Relaxed structures: Bi2Sb4Te9

Biaxial strain was applied to Bi2Sb4Te9 in the (0001) plane. Positive strain is tensile. The atoms and the rest of the lattice relaxed, so that the only stress is the imposed one.

Bi2Sb4Te9 (P-3m1), relaxed in PBE+D3(BJ) (GPAW):
{"group": "P-3m1", "cell": {"a": 4.301, "c": 29.915}, "sites": [["Bi", "2d", "1/3", "2/3", 0.0687], ["Sb", "2c", 0, 0, 0.4005], ["Sb", "2d", "1/3", "2/3", 0.271], ["Te", "1a", 0, 0, 0], ["Te", "2c", 0, 0, 0.2144], ["Te", "2d", "1/3", "2/3", 0.4572], ["Te", "2d", "1/3", "2/3", 0.6642], ["Te", "2d", "1/3", "2/3", 0.8718]]}

Bi2Sb4Te9 (P-3m1), -1.5% biaxial strain in the (0001) plane, relaxed in r2SCAN+D3(BJ) (VASP):
{"group": "P-3m1", "cell": {"a": 4.25, "c": 31.64}, "sites": [["Bi", "2d", "1/3", "2/3", 0.0663], ["Sb", "2c", 0, 0, 0.3982], ["Sb", "2d", "1/3", "2/3", 0.273], ["Te", "1a", 0, 0, 0], ["Te", "2c", 0, 0, 0.2189], ["Te", "2d", "1/3", "2/3", 0.4523], ["Te", "2d", "1/3", "2/3", 0.6644], ["Te", "2d", "1/3", "2/3", 0.8774]]}

Bi2Sb4Te9 (P-3m1), -1.5% biaxial strain in the (0001) plane, relaxed in PBE+D3(BJ) (GPAW):
{"group": "P-3m1", "cell": {"a": 4.237, "c": 30.407}, "sites": [["Bi", "2d", "1/3", "2/3", 0.0685], ["Sb", "2c", 0, 0, 0.4003], ["Sb", "2d", "1/3", "2/3", 0.2711], ["Te", "1a", 0, 0, 0], ["Te", "2c", 0, 0, 0.2145], ["Te", "2d", "1/3", "2/3", 0.4569], ["Te", "2d", "1/3", "2/3", 0.6643], ["Te", "2d", "1/3", "2/3", 0.8721]]}

Bi2Sb4Te9 (P-3m1), -3% biaxial strain in the (0001) plane, relaxed in r2SCAN+D3(BJ) (VASP):
{"group": "P-3m1", "cell": {"a": 4.186, "c": 32.147}, "sites": [["Bi", "2d", "1/3", "2/3", 0.0661], ["Sb", "2c", 0, 0, 0.398], ["Sb", "2d", "1/3", "2/3", 0.2731], ["Te", "1a", 0, 0, 0], ["Te", "2c", 0, 0, 0.2191], ["Te", "2d", "1/3", "2/3", 0.4521], ["Te", "2d", "1/3", "2/3", 0.6644], ["Te", "2d", "1/3", "2/3", 0.8775]]}

Bi2Sb4Te9 (P-3m1), -3% biaxial strain in the (0001) plane, relaxed in PBE+D3(BJ) (GPAW):
{"group": "P-3m1", "cell": {"a": 4.173, "c": 30.86}, "sites": [["Bi", "2d", "1/3", "2/3", 0.0685], ["Sb", "2c", 0, 0, 0.4003], ["Sb", "2d", "1/3", "2/3", 0.271], ["Te", "1a", 0, 0, 0], ["Te", "2c", 0, 0, 0.2142], ["Te", "2d", "1/3", "2/3", 0.4572], ["Te", "2d", "1/3", "2/3", 0.6643], ["Te", "2d", "1/3", "2/3", 0.8718]]}

Bi2Sb4Te9 (P-3m1), -4.5% biaxial strain in the (0001) plane, relaxed in r2SCAN+D3(BJ) (VASP):
{"group": "P-3m1", "cell": {"a": 4.121, "c": 32.645}, "sites": [["Bi", "2d", "1/3", "2/3", 0.0659], ["Sb", "2c", 0, 0, 0.3979], ["Sb", "2d", "1/3", "2/3", 0.2732], ["Te", "1a", 0, 0, 0], ["Te", "2c", 0, 0, 0.2193], ["Te", "2d", "1/3", "2/3", 0.4519], ["Te", "2d", "1/3", "2/3", 0.6644], ["Te", "2d", "1/3", "2/3", 0.8777]]}

Bi2Sb4Te9 (P-3m1), -4.5% biaxial strain in the (0001) plane, relaxed in PBE+D3(BJ) (GPAW):
{"group": "P-3m1", "cell": {"a": 4.108, "c": 31.327}, "sites": [["Bi", "2d", "1/3", "2/3", 0.0683], ["Sb", "2c", 0, 0, 0.4001], ["Sb", "2d", "1/3", "2/3", 0.2711], ["Te", "1a", 0, 0, 0], ["Te", "2c", 0, 0, 0.2143], ["Te", "2d", "1/3", "2/3", 0.457], ["Te", "2d", "1/3", "2/3", 0.6643], ["Te", "2d", "1/3", "2/3", 0.8719]]}

Bi2Sb4Te9 (P-3m1), -4.5% biaxial strain in the (0001) plane, other dimensions held, relaxed in r2SCAN+D3(BJ) (VASP):
{"group": "P-3m1", "cell": {"a": 4.121, "c": 31.108}, "sites": [["Bi", "2d", "1/3", "2/3", 0.0679], ["Sb", "2c", 0, 0, 0.3997], ["Sb", "2d", "1/3", "2/3", 0.2713], ["Te", "1a", 0, 0, 0], ["Te", "2c", 0, 0, 0.2151], ["Te", "2d", "1/3", "2/3", 0.456], ["Te", "2d", "1/3", "2/3", 0.6645], ["Te", "2d", "1/3", "2/3", 0.8732]]}

Bi2Sb4Te9 (P-3m1), -4.5% biaxial strain in the (0001) plane, other dimensions held, relaxed in PBE+D3(BJ) (GPAW):
{"group": "P-3m1", "cell": {"a": 4.108, "c": 29.907}, "sites": [["Bi", "2d", "1/3", "2/3", 0.0696], ["Sb", "2c", 0, 0, 0.4013], ["Sb", "2d", "1/3", "2/3", 0.2701], ["Te", "1a", 0, 0, 0], ["Te", "2c", 0, 0, 0.2114], ["Te", "2d", "1/3", "2/3", 0.4601], ["Te", "2d", "1/3", "2/3", 0.6642], ["Te", "2d", "1/3", "2/3", 0.8684]]}
